Crystal record: Ti4TaCrSi4 (P3m1)

This crystal was derived from Ti4TaVC4 (P3m1; itself made from Ti3C2 by substitution) by replacing V by Cr, then replacing C by Si.

How was it computed?
Structure relaxed by PBEsol in our DFT code. Relaxed separately: the hybrid HSE06 (our DFT code) and the machine-learned potential PET-OMat-S.

Computing times, on virtual CPUs of a shared AMD EPYC server
Method | k-points | One run
PBEsol (our DFT code) | 10×10×2 | 65 s on 1 CPU
r2SCAN (VASP) | 10×10×2 | not given
HSE06 (our DFT code) | 10×10×2 | 2 min on 8 CPUs
PET-OMat-S | n/a | under 1 s on 1 CPU
PBEsol+DMFT (w2dynamics) | 12×12×2 | not given
One run is the wall time to compute the 10-atom cell from scratch, at fixed geometry with those k-points, plus any analysis of its bands, orbitals and charges, which differs between methods. DMFT's k-points and times are for primitive cells, which can have fewer atoms, and one run covers its bands and all the iterations of its loop.

A machine-learned potential finds that this structure, once disturbed, distorts and gains at least 539 meV per atom. HSE06 tends to make a metal's bands too wide and its moments too large, so a GGA is often nearer to measurement. The density of states is a broadened average over interpolated bands, and can be 20% or more from the value at the Fermi level itself. Bulk Ti4TaCrSi4 was computed with parallel spins. At its relaxed geometry under PBEsol, the lower of two antiparallel starts ends within 15 meV per magnetic atom, so the true order is left open.

Where are the atoms?
The crystal is trigonal (P3m1). Its primitive cell in POSCAR format:
Ti4TaCrSi4
1.0
3.2936 0 0
-1.6468 2.8523 0
0 0 17.5224
Si Ti Cr Ta
4 4 1 1
Direct
0 0 0.9145
0.6667 0.3333 0.4045
0 0 0.5895
0.6667 0.3333 0.0995
0.6667 0.3333 0.8234
0.6667 0.3333 0.6819
0.3333 0.6667 0.0056
0.3333 0.6667 0.497
0 0 0.1758
0 0 0.3083

What is known of its stability?
At 0 K, PET-OMat-S finds it unstable, with imaginary vibration at the zone centre (down to 79i cm⁻¹). In PBEsol it is unstable against its elements.

What does the calculation predict?
Property | Method and value
Formation energy (eV/atom) | PBEsol gives 0.085, PET-OMat-S gives 0.098
Spin moment per atom (μB) | PBEsol gives 0.11, HSE06 gives 0.34
Volume per atom (Å³) | PBEsol gives 16.46, PET-OMat-S gives 17.22
Density of states at E_F (states/eV per atom) | PBEsol gives 0.80, HSE06 gives 0.23

It has no band gap in PBEsol, and the states at the Fermi level are mainly Ti d and Cr d. It has none in HSE06 either. The hybrid HISS in our DFT code has no result, as its electronic state failed the program's own checks. Dynamical mean-field theory (PBEsol+DMFT in w2dynamics; U = 4.5 eV and J = 0.7 eV on Cr d; U = 3.7 eV and J = 0.57 eV on Ti d) describes the paramagnet at 600 K. Such results depend on U and J. The paramagnet is a metal whose quasiparticles are damped, so its mass enhancement is rough. It has a mass enhancement of 1.4 and unscreened d moments of up to 1.3 μB.